Relaxed structures: YB6

In YB6, every B atom was replaced by C or Ga. Each began in the structure of YB6, and the atoms and the lattice relaxed within its symmetry.

YB6 (Pm-3m), relaxed in TPSS (VASP):
{"group": "Pm-3m", "cell": {"a": 4.091}, "sites": [["B", "6f", 0.1986, 0.5, 0.5], ["Y", "1a", 0, 0, 0]]}

YC6 (Pm-3m), unstable to distortion according to a learned potential, relaxed in PBE (VASP):
{"group": "Pm-3m", "cell": {"a": 4.03}, "sites": [["C", "6f", 0.1627, 0.5, 0.5], ["Y", "1a", 0, 0, 0]]}

YC6 (Pm-3m), unstable to distortion according to a learned potential, relaxed in TPSS (VASP):
{"group": "Pm-3m", "cell": {"a": 4.093}, "sites": [["C", "6f", 0.1597, 0.5, 0.5], ["Y", "1a", 0, 0, 0]]}

YGa6 (Pm-3m), unstable to distortion according to a learned potential, relaxed in PBE (VASP):
{"group": "Pm-3m", "cell": {"a": 5.953}, "sites": [["Ga", "6f", 0.1943, 0.5, 0.5], ["Y", "1a", 0, 0, 0]]}

YGa6 (Pm-3m), unstable to distortion according to a learned potential, relaxed in TPSS (VASP):
{"group": "Pm-3m", "cell": {"a": 5.87}, "sites": [["Ga", "6f", 0.1943, 0.5, 0.5], ["Y", "1a", 0, 0, 0]]}

YGa6 (Pm-3m), unstable to distortion according to a learned potential, relaxed in LDA (CP2K):
{"group": "Pm-3m", "cell": {"a": 5.795}, "sites": [["Ga", "6f", 0.1945, 0.5, 0.5], ["Y", "1a", 0, 0, 0]]}

YC6 (Pm-3m), held on the lattice of YB6, relaxed in PBE (VASP):
{"group": "Pm-3m", "cell": {"a": 4.098}, "sites": [["C", "6f", 0.1606, 0.5, 0.5], ["Y", "1a", 0, 0, 0]]}

YC6 (Pm-3m), held on the lattice of YB6, relaxed in TPSS (VASP):
{"group": "Pm-3m", "cell": {"a": 4.091}, "sites": [["C", "6f", 0.1598, 0.5, 0.5], ["Y", "1a", 0, 0, 0]]}
